Relaxed structures: InAl2AsSb2

One point defect at a time was put into InAl2AsSb2: In vacancy (site 1 of 2); Sb vacancy (next to 3 Al and 1 In). The perfect cell has 24 atoms. Its lattice was held, and the atoms relaxed.

InAl2AsSb2 (P1), relaxed in r2SCAN:
24
Lattice="0 8.6669 0 2.4999 -4.3335 -7.0935 -11.2841 -2.1667 -0.0122" pbc="T T T"
Al 2.396 -0.001 -7.023
Al 2.396 4.333 -7.023
As -8.946 -2.168 -4.512
Sb -1.124 -2.166 -4.498
Sb -5.021 0.001 -4.511
As -8.946 2.166 -4.512
Sb -1.124 2.167 -4.498
Sb -5.021 4.334 -4.511
Al -9.941 -4.334 -3.622
In -6.468 -2.166 -3.632
Al -9.941 -0.001 -3.622
In -6.468 2.167 -3.632
In -2.458 0.001 -3.393
In -2.458 4.334 -3.393
Sb -10.067 -0.001 -0.899
Sb -6.213 2.167 -0.85
Sb -10.067 4.333 -0.899
Sb -6.213 6.5 -0.85
As -2.481 0 -0.741
As -2.481 4.333 -0.741
Al -3.637 2.167 -0.063
Al -3.637 6.5 -0.063
Al -7.512 0 -0.03
Al -7.512 4.334 -0.03

InAl2AsSb2 (P1), relaxed in PBEsol:
24
Lattice="0 8.6466 0 2.4877 -4.3233 -7.0647 -11.2367 -2.1616 -0.0148" pbc="T T T"
Al 2.387 -0.001 -6.993
Al 2.387 4.322 -6.993
As -8.915 -2.163 -4.493
Sb -1.123 -2.161 -4.483
Sb -4.997 0.001 -4.49
As -8.915 2.16 -4.493
Sb -1.123 2.162 -4.483
Sb -4.997 4.324 -4.49
Al -9.898 -4.324 -3.604
In -6.444 -2.161 -3.624
Al -9.898 -0.001 -3.604
In -6.444 2.163 -3.624
In -2.446 0.001 -3.377
In -2.446 4.324 -3.377
Sb -10.025 -0.001 -0.894
Sb -6.188 2.162 -0.855
Sb -10.025 4.322 -0.894
Sb -6.188 6.485 -0.855
As -2.471 0 -0.737
As -2.471 4.323 -0.737
Al -3.624 2.162 -0.071
Al -3.624 6.485 -0.071
Al -7.478 0 -0.033
Al -7.478 4.324 -0.033

A neutral In vacancy (site 1 of 2) in InAl2AsSb2 (P1), 24-atom cell, relaxed in r2SCAN:
23
Lattice="0 8.6669 0 2.4999 -4.3335 -7.0935 -11.2841 -2.1667 -0.0122" pbc="T T T"
Al -4.999 0.015 -7.067
Al 2.417 -0.004 -7.055
Al -4.99 -4.344 -7.039
Al 2.405 4.336 -7.034
As -8.901 -2.178 -4.534
Sb -1.187 -2.182 -4.481
As -8.851 2.168 -4.542
Sb -1.058 2.205 -4.498
Sb -5.213 0.442 -4.391
Sb -5.24 3.867 -4.364
In -6.348 -2.175 -3.693
Al -9.816 0.027 -3.621
Al -9.895 4.291 -3.641
In -2.539 0.055 -3.452
In -2.58 4.292 -3.425
Sb -10.027 -0.008 -0.906
Sb -6.221 2.166 -0.907
Sb -10.047 4.34 -0.918
Sb -6.185 6.505 -0.862
As -2.473 0.02 -0.78
As -2.471 4.322 -0.754
Al -3.66 2.165 -0.065
Al -3.599 6.509 -0.071

A neutral In vacancy (site 1 of 2) in InAl2AsSb2 (P1), 24-atom cell, relaxed in PBEsol:
23
Lattice="0 8.6466 0 2.4877 -4.3233 -7.0647 -11.2367 -2.1616 -0.0148" pbc="T T T"
Al -4.966 -4.311 -6.981
Al -4.967 -0.018 -7.021
Al 2.411 0.003 -7.034
Al 2.408 4.331 -6.996
As -8.869 -2.166 -4.518
Sb -1.2 -2.193 -4.474
As -8.703 2.185 -4.506
Sb -1.044 2.219 -4.478
Sb -5.22 0.471 -4.341
Sb -5.303 3.774 -4.304
In -6.319 -2.179 -3.678
Al -9.741 0.057 -3.609
Al -9.853 4.272 -3.638
In -2.536 0.059 -3.445
In -2.624 4.273 -3.412
Sb -6.195 2.154 -1.02
Sb -9.973 -0.002 -0.904
Sb -9.992 4.336 -0.919
As -2.452 0.025 -0.781
As -2.467 4.311 -0.751
Sb -6.172 6.489 -0.84
Al -3.667 2.158 -0.085
Al -3.584 6.5 -0.078

A neutral Sb vacancy (next to 3 Al and 1 In) in InAl2AsSb2 (P1), 24-atom cell, relaxed in r2SCAN:
23
Lattice="0 8.6669 0 2.4999 -4.3335 -7.0935 -11.2841 -2.1667 -0.0122" pbc="T T T"
Al 2.334 4.36 -6.997
Al -5.456 0.674 -6.726
Sb -1.16 -2.162 -4.716
As -8.981 -2.14 -4.602
Sb -1.114 2.201 -4.577
Sb -5.209 3.978 -4.566
As -8.729 2.207 -4.529
Sb -5.235 0.22 -4.141
Al -9.913 -4.381 -3.792
In -6.454 -2.323 -3.832
Al -9.892 0.113 -3.748
In -2.585 4.369 -3.623
In -2.468 -0.006 -3.546
In -5.904 1.559 -1.566
Sb -10.153 -0.019 -1.028
Sb -10.134 4.376 -1.003
Sb -6.204 6.399 -0.979
As -2.489 0.004 -0.868
As -2.431 4.422 -0.941
Al -3.549 2.264 -0.3
Al -7.631 -0.077 -0.118
Al -3.619 6.51 -0.128
Al -0.097 4.343 -0.006

A neutral Sb vacancy (next to 3 Al and 1 In) in InAl2AsSb2 (P1), 24-atom cell, relaxed in PBEsol:
23
Lattice="0 8.6466 0 2.4877 -4.3233 -7.0647 -11.2367 -2.1616 -0.0148" pbc="T T T"
Al 2.298 -4.252 -6.978
Al -5.607 1.139 -6.466
Sb -1.156 -2.199 -4.672
As -8.965 -2.13 -4.604
Sb -1.076 2.188 -4.584
As -8.599 2.231 -4.512
Sb -5.264 3.739 -4.543
Sb -5.179 0.049 -4.096
In -6.458 -2.461 -3.864
Al -9.859 -4.362 -3.753
Al -9.804 0.146 -3.751
In -2.619 4.3 -3.652
In -2.405 -0.01 -3.53
In -5.83 1.462 -1.634
Sb -10.096 0.017 -1.043
As -2.42 4.425 -0.975
Sb -10.062 4.452 -0.964
Sb -6.174 6.31 -1.015
As -2.512 0.051 -0.867
Al -3.56 2.296 -0.276
Al -3.61 6.508 -0.162
Al -7.568 -0.125 -0.126
Al -0.073 4.385 -0.027
